Computed properties of NaLi2Sc3N3Cl3 (Cm)

NaLi2Sc3N3Cl3 was modelled from NaScNCl (R3m; itself made from CaO by substitution) by replacing 66.7% of the Na by Li in an ordered pattern.

How was it computed?
Structure relaxed by PBEsol in our DFT code. Also run on that structure: the hybrid HSE06 (VASP). Relaxed separately: the machine-learned potential PET-MAD-S 1.6.

Computing times, on virtual CPUs of a shared Intel Xeon (Granite Rapids) server
Method | k-points | One run
PBEsol (our DFT code) | 5×5×4 | 71 s on 1 CPU
HSE06 (VASP) | 3×3×2 | not given
PET-MAD-S 1.6 | n/a | under 1 s on 1 CPU
One run is the wall time to compute the 12-atom cell from scratch, at fixed geometry with those k-points, plus any analysis of its bands, orbitals and charges, which differs between methods.

Where are the atoms?
The crystal is monoclinic, Cm (No. 8), with a = 5.757 Å, b = 9.972 Å, c = 6.424 Å, β = 107.4°. Its sites are N 4b (0.432, 0.171, 0.782), 2a (0.920, 0, 0.784); Li 4b (0.197, 0.333, 0.589); Na 2a (0.174, 0, 0.525); Cl 4b (0.406, 0.330, 0.228), 2a (0.417, 0, 0.229); Sc 4b (0.142, 0.165, 0.922), 2a (0.638, 0, 0.921).

What is known of its stability?
At 0 K, PBEsol finds no imaginary vibration at the zone centre. Its PBEsol energy of mixing from NaScNCl and LiScNCl in the R3m structure is +6 meV/atom.

What does the calculation predict?
Property | PBEsol | HSE06 | PET-MAD-S 1.6
Band gap (eV) | 3.48 | 4.80 | n/a
Formation energy (eV/atom) | −1.664 | n/a | −1.845
Volume per atom (Å³) | 14.67 | n/a | 14.80
Mean static permittivity | 13.7 | n/a | n/a
Bulk modulus (GPa) | 64 | n/a | 69
Mean electronic permittivity | 5.05 | n/a | n/a
Shear modulus (GPa) | 36 | n/a | 43
Debye temperature from elasticity (K) | 469 | n/a | 510

In PBEsol the gap is nearly direct in this ordered cell; the valence edge is mainly N p; the conduction edge is mainly Sc d.